Computed properties of Y2LuHf3Ir6 (Immm)

Y2LuHf3Ir6 was built from ScHfIr2 (I4/mmm) by replacing 66.7% of the Sc by Y in an ordered pattern, then replacing Sc by Lu.

How was it computed?
Our DFT code relaxed the cell in r2SCAN, with our DFT code's soft PAW datasets, plane waves to 500 eV, Gaussian smearing of 0.1 eV. A copy was also relaxed with the hybrid HSE06 (our DFT code), PBEsol (VASP) and rVV10+SOC (our DFT code).

Computing times, on virtual CPUs of a shared AMD EPYC server
Method | k-points | One run
r2SCAN (our DFT code) | 7×7×7 | 2.1 min on 2 CPUs
r2SCAN (VASP) | 7×7×7 | not given
PBEsol (VASP) | 7×7×7 | not given
rVV10+SOC (our DFT code) | 7×7×7 | 1.7 min on 4 CPUs
TASK (VASP) | 7×7×7 | not given
r2SCAN+SOC (our DFT code) | 7×7×7 | 2.6 min on 6 CPUs
HSE06 (our DFT code) | 7×7×7 | 1.9 min on 16 CPUs
One run is the wall time to compute the 12-atom cell from scratch, at fixed geometry with those k-points, plus any analysis of its bands, orbitals and charges, which differs between methods.

HSE06 tends to make a metal's bands too wide and its moments too large, so a GGA is often nearer to measurement. The density of states is a broadened average over interpolated bands, and can be 20% or more from the value at the Fermi level itself. The k-mesh alone can make changes of about 3% in the density of states, so its trend here is hardly resolved.

Where are the atoms?
Orthorhombic, Immm (No. 71), with a = 4.587 Å, b = 6.968 Å, c = 13.768 Å
Y 4i (0, 0, 0.1662)
Lu 2c (0, 0, 1/2)
Hf 4j (0, 1/2, 0.1655), 2b (1/2, 0, 0)
Ir 8l (0, 0.247, 0.3348), 4g (0, 0.256, 0)

What does the calculation predict?
Property | r2SCAN | HSE06 | PBEsol | rVV10+SOC
Formation energy (eV/atom) | −0.901 | −0.948 | −0.817 | −0.824
Volume per atom (Å³) | 18.34 | 18.28 | 17.89 | 19.00
Density of states within 0.4 eV of E_F (states/eV per atom) | 0.59 | 0.39 | 0.62 | 0.66

It has no band gap in r2SCAN. It has none in HSE06 either.

What is known of its stability?
At 0 K, the machine-learned potential MACE-MPA-0 finds no imaginary vibration in a supercell of 48 atoms.